Relaxed structures: NbMoSe4

Sheets with different numbers of (100) layers were taken from layered NbMoSe4, stacked as in the bulk. Indices refer to the conventional cell of the ordered crystal (Cm). On the hexagonal axes of the simpler crystal in which Nb and Mo aren't told apart, (100) is of the type {0001}. Each sheet stands free in vacuum, and its atoms and in-plane lattice relaxed.

NbMoSe4 (Cm), relaxed in r2SCAN+D3(BJ)-ATM:
{"group": "Cm", "cell": {"a": 12.947, "b": 3.395, "c": 5.884, "beta": 98.77}, "sites": [["Mo", "2a", 0.0004, 0, 0.0054], ["Nb", "2a", 0.0005, 0.5, 0.494], ["Se", "2a", 0.1271, 0.5, 0.88], ["Se", "2a", 0.1312, 0, 0.3737], ["Se", "2a", 0.3694, 0.5, 0.2859], ["Se", "2a", 0.3733, 0, 0.7948]]}

A sheet of NbMoSe4 (Cm), 1 layer, relaxed in r2SCAN+D3(BJ)-ATM:
6
Lattice="3.395 0 0 0 5.8828 0 0 0 16.3765" pbc="T T F"
Se 0 1.94 6.509
Se 1.698 4.927 6.561
Mo 0 0.034 8.188
Nb 1.698 2.9 8.188
Se 1.698 4.927 9.814
Se 0 1.94 9.866

A sheet of NbMoSe4 (Cm), 2 layers, relaxed in r2SCAN+D3(BJ)-ATM:
12
Lattice="3.3947 0 0 0 5.8803 0 0 0 22.5467" pbc="T T F"
Se 0 1.93 6.383
Se 1.697 4.921 6.44
Mo 0 0.028 8.072
Nb 1.697 2.893 8.063
Se 0 1.935 9.739
Se 1.697 4.915 9.69
Se 1.697 2.929 12.805
Se 0 0.029 12.856
Mo 1.697 1.023 14.473
Nb 0 3.885 14.48
Se 0 0.034 16.106
Se 1.697 2.924 16.164

A sheet of NbMoSe4 (Cm), 3 layers, relaxed in PBE+D3(BJ):
18
Lattice="3.3523 0 0 0 5.809 0 0 0 28.7169" pbc="T T F"
Se 0 1.902 6.425
Se 1.676 4.858 6.5
Nb 1.676 2.851 8.146
Mo 0 0.035 8.162
Se 1.676 4.847 9.795
Se 0 1.913 9.853
Se 0 0.025 12.711
Se 1.676 2.885 12.663
Mo 1.676 0.997 14.359
Nb 0 3.846 14.358
Se 0 0.023 16.011
Se 1.676 2.886 16.059
Se 1.676 0.994 18.916
Se 0 3.866 18.864
Mo 0 1.98 20.551
Nb 1.676 4.812 20.565
Se 1.676 1.004 22.219
Se 0 3.855 22.284

A sheet of NbMoSe4 (Cm), 3 layers, relaxed in r2SCAN+D3(BJ)-ATM:
18
Lattice="3.3939 0 0 0 5.8799 0 0 0 28.7169" pbc="T T F"
Se 0 1.926 6.261
Se 1.697 4.917 6.322
Nb 1.697 2.887 7.945
Mo 0 0.027 7.954
Se 0 1.932 9.622
Se 1.697 4.91 9.571
Se 0 0.025 12.735
Se 1.697 2.92 12.683
Mo 1.697 1.014 14.358
Nb 0 3.883 14.357
Se 0 0.025 15.984
Se 1.697 2.92 16.036
Se 1.697 1.011 19.145
Se 0 3.913 19.092
Mo 0 2.009 20.76
Nb 1.697 4.867 20.768
Se 1.697 1.018 22.394
Se 0 3.907 22.455
